Relaxed structures: V2InO6

In V2InO6, every In atom was replaced by Al or Ga. Each began in the structure of V2InO6, and the atoms and the lattice relaxed within its symmetry.

V2AlO6 (C2/m), spin-polarized, unstable to distortion according to a learned potential, relaxed in PBEsol (VASP):
{"group": "C2/m", "cell": {"a": 10.091, "b": 3.008, "c": 7.816, "beta": 111.12}, "sites": [["Al", "2a", 0, 0, 0], ["O", "4i", 0.1024, 0, 0.8447], ["O", "4i", 0.1132, 0.5, 0.1346], ["O", "4i", 0.1691, 0.5, 0.5899], ["V", "4i", 0.2059, 0, 0.7202]]}

V2GaO6 (C2/m), spin-polarized, unstable to distortion according to a learned potential, relaxed in PBEsol (VASP):
{"group": "C2/m", "cell": {"a": 9.317, "b": 3.482, "c": 6.371, "beta": 114.8}, "sites": [["Ga", "2a", 0, 0, 0], ["O", "4i", 0.0207, 0, 0.7149], ["O", "4i", 0.1474, 0.5, 0.1032], ["O", "4i", 0.1954, 0.5, 0.5703], ["V", "4i", 0.1803, 0, 0.6376]]}

V2AlO6 (C2/m), held on the lattice of V2InO6, spin-polarized, relaxed in r2SCAN (VASP):
{"group": "C2/m", "cell": {"a": 9.439, "b": 3.565, "c": 6.763, "beta": 115.42}, "sites": [["Al", "2a", 0, 0, 0], ["O", "4i", 0.046, 0, 0.7499], ["O", "4i", 0.1349, 0.5, 0.1142], ["O", "4i", 0.2, 0.5, 0.5784], ["V", "4i", 0.1875, 0, 0.6484]]}

V2AlO6 (C2/m), held on the lattice of V2InO6, spin-polarized, relaxed in PBEsol (VASP):
{"group": "C2/m", "cell": {"a": 9.433, "b": 3.555, "c": 6.751, "beta": 115.72}, "sites": [["Al", "2a", 0, 0, 0], ["O", "4i", 0.0443, 0, 0.7472], ["O", "4i", 0.1354, 0.5, 0.1154], ["O", "4i", 0.1975, 0.5, 0.576], ["V", "4i", 0.186, 0, 0.6463]]}
